Crystal record: U2SbAsSe2 (P21/m)

U2SbAsSe2 was modelled from USbSe (P4/nmm) by making a 2 + 2 superlattice of Sb and As (100) planes.

PBEsol: plane-wave DFT (our DFT code), gave the structure
HSE06: hybrid DFT (our DFT code), at the PBEsol geometry

Computing times, on virtual CPUs of a shared AMD EPYC server
Method | k-points | One run
PBEsol (our DFT code) | 9×4×4 | 2.3 min on 4 CPUs
r2SCAN (our DFT code) | 9×4×4 | 86 s on 12 CPUs
HSE06 (our DFT code) | 9×4×4 | 58 min on 16 CPUs
One run is the wall time to compute the 12-atom cell from scratch, at fixed geometry with those k-points, plus any analysis of its bands, orbitals and charges, which differs between methods.

In compounds of U, Np and Pu the orbital moment opposes the spin and is usually the larger, so a spin moment doesn't compare with a measured moment. Several 5f metals to which DFT gives moments, such as δ-Pu and UAl2, really have no magnetic order. Spin-orbit coupling is strong in a 5f shell, and a method leaves it out unless its name or settings say otherwise. Spin-orbit coupling splits 5f bands by about 1 eV, so the gaps, masses and densities of states of a method without it are rough. PBEsol: Without a Hubbard U, the 5f levels lie too near the Fermi level, and PBEsol's volumes for magnetic 5f compounds are typically 4 to 5% below the measured ones. HSE06: A partly filled 5f shell can settle in one of several states, which need not be the lowest, nor the same in every cell. HSE06 tends to make a metal's bands too wide and its moments too large, so a GGA is often nearer to measurement. The density of states is a broadened average over interpolated bands, and can be 20% or more from the value at the Fermi level itself. Bulk U2SbAsSe2 (2 + 2 superlattice) was computed with parallel spins. At its relaxed geometry under PBEsol, the lower of two antiparallel starts ends about 100 meV per magnetic atom higher, and no other order was tried. The k-mesh alone can make changes of about 3% in the density of states, so its trend here is hardly resolved.

The crystal is monoclinic (P21/m). Its primitive cell in POSCAR format:
U2SbAsSe2
1.0
-3.992 0 0
0 -0.0301 -8.0196
0 -8.3203 -0.0312
Se As Sb U
4 2 2 4
Direct
0.5 0.9995 0.3654
0.5 0.5023 0.3584
0 0.7505 0.6346
0 0.2477 0.6416
0 0.9909 0.0009
0.5 0.7591 0.9991
0 0.5095 0.9977
0.5 0.2405 0.0023
0.5 0.9942 0.7176
0.5 0.5018 0.7049
0 0.7558 0.2824
0 0.2482 0.2951

At 0 K, the machine-learned potential SevenNet-0 finds no imaginary vibration in a supercell of 24 atoms.

Property | PBEsol | HSE06
Formation energy (eV/atom) | −0.818 | n/a
Spin moment per atom (μB) | 0.81 | 0.91
Volume per atom (Å³) | 22.20 | n/a
Density of states within 0.4 eV of E_F (states/eV per atom) | 1.83 | 0.35

It has no band gap in PBEsol, and the states at the Fermi level are mainly U f. It has none in HSE06 either. r2SCAN in our DFT code disagrees on the formation energy, giving −1.277 eV/atom. LDA+SOC in the program VASP disagrees on the spin moment per atom, giving 0.53 μB.